Relaxed structures: InGaNAs

Films of InGaNAs with (11-20) faces were cut to different thicknesses. Each has the bulk's composition, and bare surfaces. Indices refer to the conventional cell of the ordered crystal (R3m). The in-plane lattice was held at the bulk's, and all atoms relaxed.

InGaNAs (R3m), relaxed in r2SCAN (VASP):
{"group": "R3m", "cell": {"a": 3.696, "c": 19.407}, "sites": [["As", "3a", 0, 0, 0.1148], ["Ga", "3a", 0, 0, 0.9878], ["In", "3a", 0, 0, 0.518], ["N", "3a", 0, 0, 0.6294]]}

The (11-20) surface of InGaNAs (R3m), 3.6 Å film, relaxed in r2SCAN (VASP):
8
Lattice="6.8117 -0.0936 0 -1.922 6.1071 0 0 0 14.8046" pbc="T T F"
As 3.793 2.242 5.906
In 3.094 0.01 7.091
Ga 5.763 3.136 7.115
N -0.687 5.089 7.126
Ga 6.724 0.083 7.689
N 0.274 2.036 7.679
In 2.133 3.063 7.713
As 2.832 5.295 8.899

The (11-20) surface of InGaNAs (R3m), 5.4 Å film, relaxed in r2SCAN (VASP):
12
Lattice="6.8117 -0.0936 0 -1.922 6.1071 0 0 0 16.6092" pbc="T T F"
As 3.622 2.432 5.911
In 1.12 6.062 6.466
N -0.744 5.123 6.779
Ga -0.976 3.237 6.915
N 0.133 2.158 8.305
In 2.328 2.789 8.305
As 2.809 5.327 8.305
Ga -1.627 6.052 8.305
Ga -0.976 3.237 9.695
N -0.744 5.123 9.83
In 1.12 6.062 10.143
As 3.622 2.432 10.698

The (11-20) surface of InGaNAs (R3m), 7.2 Å film, relaxed in r2SCAN (VASP):
16
Lattice="6.8117 -0.0936 0 -1.922 6.1071 0 0 0 18.4138" pbc="T T F"
As 3.667 2.434 5.749
In 3.019 0.025 6.521
N -0.696 5.103 7.028
Ga 5.757 3.12 7.06
In 2.227 2.849 7.989
N 0.121 2.166 8.264
As 2.754 5.345 8.319
Ga 0.264 0.005 8.352
As 3.715 2.292 10.095
Ga -0.697 3.059 10.062
N -0.84 5.22 10.15
In 1.266 5.902 10.425
Ga 6.718 0.067 11.354
N 0.265 2.049 11.386
In 2.058 3.078 11.893
As 2.706 5.488 12.665
